Relaxed structures: SnGe

Biaxial strain was applied to SnGe in the (0001) plane. Positive strain is tensile. Indices refer to the conventional cell of the ordered crystal (R3m). On the cubic axes of the simpler crystal in which Ge and Sn aren't told apart, (0001) is of the type {111}. The atoms and the rest of the lattice relaxed, so that the only stress is the imposed one.

SnGe (R3m), relaxed in PBEsol (VASP):
{"group": "R3m", "cell": {"a": 4.317, "c": 53.332}, "sites": [["Ge", "3a", 0, 0, 0.0536], ["Ge", "3a", 0, 0, 0.0998], ["Ge", "3a", 0, 0, 0.3004], ["Ge", "3a", 0, 0, 0.4995], ["Ge", "3a", 0, 0, 0.8461], ["Sn", "3a", 0, 0, 0.2511], ["Sn", "3a", 0, 0, 0.4496], ["Sn", "3a", 0, 0, 0.6506], ["Sn", "3a", 0, 0, 0.7037], ["Sn", "3a", 0, 0, 0.8957]]}

SnGe (R3m), -1.6% biaxial strain in the (0001) plane, relaxed in PBEsol (VASP):
{"group": "R3m", "cell": {"a": 4.248, "c": 53.839}, "sites": [["Ge", "3a", 0, 0, 0.1539], ["Ge", "3a", 0, 0, 0.5007], ["Ge", "3a", 0, 0, 0.6998], ["Ge", "3a", 0, 0, 0.9005], ["Ge", "3a", 0, 0, 0.9461], ["Sn", "3a", 0, 0, 0.1048], ["Sn", "3a", 0, 0, 0.2966], ["Sn", "3a", 0, 0, 0.3491], ["Sn", "3a", 0, 0, 0.55], ["Sn", "3a", 0, 0, 0.7486]]}

SnGe (R3m), -0.8% biaxial strain in the (0001) plane, relaxed in PBEsol (VASP):
{"group": "R3m", "cell": {"a": 4.283, "c": 53.584}, "sites": [["Ge", "3a", 0, 0, 0.1539], ["Ge", "3a", 0, 0, 0.5006], ["Ge", "3a", 0, 0, 0.6997], ["Ge", "3a", 0, 0, 0.9003], ["Ge", "3a", 0, 0, 0.9463], ["Sn", "3a", 0, 0, 0.1045], ["Sn", "3a", 0, 0, 0.2965], ["Sn", "3a", 0, 0, 0.3493], ["Sn", "3a", 0, 0, 0.5502], ["Sn", "3a", 0, 0, 0.7488]]}

SnGe (R3m), +0.8% biaxial strain in the (0001) plane, relaxed in PBEsol (VASP):
{"group": "R3m", "cell": {"a": 4.352, "c": 53.081}, "sites": [["Ge", "3a", 0, 0, 0.1539], ["Ge", "3a", 0, 0, 0.5005], ["Ge", "3a", 0, 0, 0.6995], ["Ge", "3a", 0, 0, 0.9001], ["Ge", "3a", 0, 0, 0.9466], ["Sn", "3a", 0, 0, 0.104], ["Sn", "3a", 0, 0, 0.2961], ["Sn", "3a", 0, 0, 0.3496], ["Sn", "3a", 0, 0, 0.5506], ["Sn", "3a", 0, 0, 0.7491]]}

SnGe (R3m), +1.6% biaxial strain in the (0001) plane, relaxed in PBEsol (VASP):
{"group": "R3m", "cell": {"a": 4.386, "c": 52.847}, "sites": [["Ge", "3a", 0, 0, 0.0533], ["Ge", "3a", 0, 0, 0.1], ["Ge", "3a", 0, 0, 0.3006], ["Ge", "3a", 0, 0, 0.4997], ["Ge", "3a", 0, 0, 0.8461], ["Sn", "3a", 0, 0, 0.2507], ["Sn", "3a", 0, 0, 0.4493], ["Sn", "3a", 0, 0, 0.6502], ["Sn", "3a", 0, 0, 0.7039], ["Sn", "3a", 0, 0, 0.8962]]}

SnGe (R3m), +1.6% biaxial strain in the (0001) plane, other dimensions held, relaxed in PBEsol (VASP):
{"group": "R3m", "cell": {"a": 4.386, "c": 53.331}, "sites": [["Ge", "3a", 0, 0, 0.0534], ["Ge", "3a", 0, 0, 0.0999], ["Ge", "3a", 0, 0, 0.3005], ["Ge", "3a", 0, 0, 0.4995], ["Ge", "3a", 0, 0, 0.8462], ["Sn", "3a", 0, 0, 0.2508], ["Sn", "3a", 0, 0, 0.4494], ["Sn", "3a", 0, 0, 0.6504], ["Sn", "3a", 0, 0, 0.7039], ["Sn", "3a", 0, 0, 0.8961]]}
